Relaxed structures: Sn2GePb5

A uniaxial stress strained Sn2GePb5 along [0001]. Positive strain is tensile. Indices refer to the conventional cell of the ordered crystal (P3m1). The atoms and the rest of the lattice relaxed, so that the only stress is the imposed one.

Sn2GePb5 (P3m1), -1.5% uniaxial strain along [0001], relaxed in PBEsol:
{"group": "P3m1", "cell": {"a": 4.726, "c": 30.48}, "sites": [["Ge", "1a", 0, 0, 0.4865], ["Ge", "1c", "2/3", "1/3", 0.8599], ["Pb", "1a", 0, 0, 0.1427], ["Pb", "1a", 0, 0, 0.2402], ["Pb", "1a", 0, 0, 0.3963], ["Pb", "1a", 0, 0, 0.7336], ["Pb", "1a", 0, 0, 0.8818], ["Pb", "1a", 0, 0, 0.9801], ["Pb", "1c", "2/3", "1/3", 0.1068], ["Pb", "1c", "2/3", "1/3", 0.5086], ["Pb", "1c", "2/3", "1/3", 0.607], ["Pb", "1c", "2/3", "1/3", 0.77], ["Sn", "1a", 0, 0, 0.6386], ["Sn", "1c", "2/3", "1/3", 0.0115], ["Sn", "1c", "2/3", "1/3", 0.2718], ["Sn", "1c", "2/3", "1/3", 0.3646]]}

Sn2GePb5 (P3m1), -0.75% uniaxial strain along [0001], relaxed in PBEsol:
{"group": "P3m1", "cell": {"a": 4.717, "c": 30.712}, "sites": [["Ge", "1a", 0, 0, 0.4862], ["Ge", "1c", "2/3", "1/3", 0.8597], ["Pb", "1a", 0, 0, 0.143], ["Pb", "1a", 0, 0, 0.24], ["Pb", "1a", 0, 0, 0.3965], ["Pb", "1a", 0, 0, 0.7334], ["Pb", "1a", 0, 0, 0.8819], ["Pb", "1a", 0, 0, 0.9799], ["Pb", "1c", "2/3", "1/3", 0.1065], ["Pb", "1c", "2/3", "1/3", 0.5088], ["Pb", "1c", "2/3", "1/3", 0.6069], ["Pb", "1c", "2/3", "1/3", 0.7703], ["Sn", "1a", 0, 0, 0.6388], ["Sn", "1c", "2/3", "1/3", 0.0117], ["Sn", "1c", "2/3", "1/3", 0.2721], ["Sn", "1c", "2/3", "1/3", 0.3644]]}

Sn2GePb5 (P3m1), +0.75% uniaxial strain along [0001], relaxed in PBEsol:
{"group": "P3m1", "cell": {"a": 4.694, "c": 31.176}, "sites": [["Ge", "1a", 0, 0, 0.4849], ["Ge", "1c", "2/3", "1/3", 0.859], ["Pb", "1a", 0, 0, 0.1435], ["Pb", "1a", 0, 0, 0.2396], ["Pb", "1a", 0, 0, 0.3964], ["Pb", "1a", 0, 0, 0.733], ["Pb", "1a", 0, 0, 0.8828], ["Pb", "1a", 0, 0, 0.9797], ["Pb", "1c", "2/3", "1/3", 0.1062], ["Pb", "1c", "2/3", "1/3", 0.5097], ["Pb", "1c", "2/3", "1/3", 0.6068], ["Pb", "1c", "2/3", "1/3", 0.7707], ["Sn", "1a", 0, 0, 0.6395], ["Sn", "1c", "2/3", "1/3", 0.0123], ["Sn", "1c", "2/3", "1/3", 0.2724], ["Sn", "1c", "2/3", "1/3", 0.3634]]}

Sn2GePb5 (P3m1), +1.5% uniaxial strain along [0001], relaxed in PBEsol:
{"group": "P3m1", "cell": {"a": 4.68, "c": 31.409}, "sites": [["Ge", "1a", 0, 0, 0.4843], ["Ge", "1c", "2/3", "1/3", 0.8583], ["Pb", "1a", 0, 0, 0.1439], ["Pb", "1a", 0, 0, 0.2395], ["Pb", "1a", 0, 0, 0.3964], ["Pb", "1a", 0, 0, 0.7325], ["Pb", "1a", 0, 0, 0.8835], ["Pb", "1a", 0, 0, 0.9799], ["Pb", "1c", "2/3", "1/3", 0.1062], ["Pb", "1c", "2/3", "1/3", 0.51], ["Pb", "1c", "2/3", "1/3", 0.6066], ["Pb", "1c", "2/3", "1/3", 0.7707], ["Sn", "1a", 0, 0, 0.6397], ["Sn", "1c", "2/3", "1/3", 0.0129], ["Sn", "1c", "2/3", "1/3", 0.2726], ["Sn", "1c", "2/3", "1/3", 0.363]]}

Sn2GePb5 (P3m1), +1.5% uniaxial strain along [0001], other dimensions held, relaxed in PBEsol:
{"group": "P3m1", "cell": {"a": 4.707, "c": 31.409}, "sites": [["Ge", "1a", 0, 0, 0.4845], ["Ge", "1c", "2/3", "1/3", 0.8586], ["Pb", "1a", 0, 0, 0.1437], ["Pb", "1a", 0, 0, 0.2396], ["Pb", "1a", 0, 0, 0.3963], ["Pb", "1a", 0, 0, 0.7328], ["Pb", "1a", 0, 0, 0.8832], ["Pb", "1a", 0, 0, 0.9799], ["Pb", "1c", "2/3", "1/3", 0.1063], ["Pb", "1c", "2/3", "1/3", 0.5099], ["Pb", "1c", "2/3", "1/3", 0.6068], ["Pb", "1c", "2/3", "1/3", 0.7706], ["Sn", "1a", 0, 0, 0.6396], ["Sn", "1c", "2/3", "1/3", 0.0126], ["Sn", "1c", "2/3", "1/3", 0.2724], ["Sn", "1c", "2/3", "1/3", 0.3632]]}
